Relaxed structures: Pd2NiAu

Films of Pd2NiAu were cut with (10-10) or (11-20) faces. Each has the bulk's composition, and bare surfaces. The in-plane lattice was held at the bulk's, and all atoms relaxed.

Pd2NiAu (R-3m), spin-polarized, relaxed in PBEsol:
{"group": "R-3m", "cell": {"a": 2.754, "c": 26.169}, "sites": [["Au", "3b", 0, 0, 0.5], ["Ni", "3a", 0, 0, 0], ["Pd", "6c", 0, 0, 0.2569]]}

The (10-10) surface of Pd2NiAu (R-3m), 7.9 Å film, spin-polarized, relaxed in r2SCAN:
40
Lattice="2.7851 0 0 0 26.4386 0 0 0 20.1547" pbc="T T F"
Pd 1.393 15.971 6.244
Au 1.393 22.427 6.404
Pd 1.393 1.995 6.929
Pd 0 11.044 7.024
Ni 1.393 8.957 7.178
Ni 0 17.801 7.257
Au 1.393 13.407 7.374
Au 0 4.353 7.513
Pd 0 24.651 7.535
Pd 1.393 19.84 7.805
Pd 1.393 6.656 8.299
Ni 1.393 0.082 8.534
Pd 0 15.619 8.555
Au 0 22.129 8.841
Ni 0 8.67 9.027
Pd 0 2.096 9.273
Pd 1.393 10.824 9.38
Ni 1.393 17.672 9.393
Pd 1.393 24.411 9.938
Au 0 13.179 10.009
Au 1.393 4.447 10.146
Pd 0 19.654 10.216
Pd 0 6.802 10.775
Ni 0 26.392 10.761
Pd 1.393 15.529 10.882
Ni 1.393 8.956 11.128
Au 1.393 21.936 11.314
Pd 1.393 2.007 11.6
Ni 0 17.544 11.621
Pd 0 10.969 11.856
Pd 0 24.224 12.35
Au 1.393 13.272 12.641
Pd 1.393 19.413 12.62
Au 0 4.219 12.781
Ni 1.393 26.263 12.898
Ni 0 8.668 12.977
Pd 1.393 6.581 13.131
Pd 0 15.631 13.226
Au 0 21.638 13.75
Pd 0 1.655 13.911

The (10-10) surface of Pd2NiAu (R-3m), 7.9 Å film, spin-polarized, relaxed in PBEsol:
40
Lattice="2.7539 0 0 0 26.1692 0 0 0 20.1547" pbc="T T F"
Pd 1.377 15.865 6.332
Au 1.377 22.293 6.443
Pd 1.377 1.932 6.969
Pd 0 10.907 7.108
Ni 1.377 8.841 7.18
Au 1.377 13.267 7.391
Ni 0 17.686 7.397
Au 0 4.293 7.488
Pd 0 24.447 7.597
Pd 1.377 19.736 7.761
Pd 1.377 6.563 8.268
Pd 0 15.411 8.584
Ni 1.377 0.1 8.666
Au 0 21.935 8.851
Ni 0 8.598 9.051
Pd 0 2.129 9.276
Pd 1.377 10.734 9.433
Ni 1.377 17.474 9.381
Au 0 13.032 10.036
Pd 1.377 24.137 9.99
Au 1.377 4.414 10.119
Pd 0 19.479 10.165
Pd 0 6.712 10.722
Ni 0 26.141 10.774
Pd 1.377 15.318 10.879
Ni 1.377 8.848 11.104
Au 1.377 21.68 11.304
Ni 0 17.347 11.488
Pd 1.377 2.035 11.571
Pd 0 10.883 11.887
Pd 0 23.88 12.394
Pd 1.377 19.169 12.558
Au 1.377 13.153 12.667
Au 0 4.18 12.764
Ni 1.377 25.929 12.758
Pd 1.377 6.539 13.046
Ni 0 8.606 12.975
Pd 0 15.514 13.186
Au 0 21.322 13.712
Pd 0 1.581 13.823

The (11-20) surface of Pd2NiAu (R-3m), 9.6 Å film, spin-polarized, relaxed in r2SCAN:
28
Lattice="8.9583 -0.0017 0 -0.865 4.7457 0 0 0 21.2616" pbc="T T F"
Au 4.479 -0.001 6.375
Pd 1.781 1.175 6.571
Pd 6.312 3.569 6.571
Ni -0.432 2.373 6.871
Au 4.047 2.372 7.681
Pd 6.626 1.153 7.83
Pd 1.467 3.591 7.83
Ni 0 0 7.984
Au 4.479 -0.001 9.223
Ni -0.432 2.373 9.243
Pd 1.857 1.202 9.267
Pd 6.236 3.542 9.267
Ni 0 0 10.631
Pd 6.705 1.181 10.631
Au 4.047 2.372 10.631
Pd 1.388 3.563 10.631
Au 4.479 -0.001 12.038
Pd 1.857 1.202 11.994
Ni -0.432 2.373 12.019
Pd 6.236 3.542 11.994
Ni 0 0 13.278
Pd 6.626 1.153 13.432
Pd 1.467 3.591 13.432
Au 4.047 2.372 13.58
Ni -0.432 2.373 14.39
Pd 1.781 1.175 14.691
Pd 6.312 3.569 14.691
Au 4.479 -0.001 14.887

The (11-20) surface of Pd2NiAu (R-3m), 9.6 Å film, spin-polarized, relaxed in PBEsol:
28
Lattice="8.8668 0 0 -0.8553 4.6925 0 0 0 21.2616" pbc="T T F"
Au 4.433 0 6.396
Pd 1.768 1.155 6.608
Pd 6.243 3.537 6.608
Ni -0.428 2.346 6.982
Au 4.006 2.346 7.688
Pd 6.535 1.137 7.857
Pd 1.477 3.555 7.857
Ni 0 0 8.049
Au 4.433 0 9.224
Pd 1.862 1.202 9.275
Ni -0.428 2.346 9.342
Pd 6.15 3.49 9.275
Ni 0 0 10.631
Pd 6.589 1.145 10.631
Au 4.006 2.346 10.631
Pd 1.422 3.548 10.631
Ni -0.428 2.346 11.919
Au 4.433 0 12.037
Pd 1.862 1.202 11.986
Pd 6.15 3.49 11.986
Ni 0 0 13.213
Pd 6.535 1.137 13.404
Pd 1.477 3.555 13.404
Au 4.006 2.346 13.574
Ni -0.428 2.346 14.28
Pd 1.768 1.155 14.653
Pd 6.243 3.537 14.653
Au 4.433 0 14.866
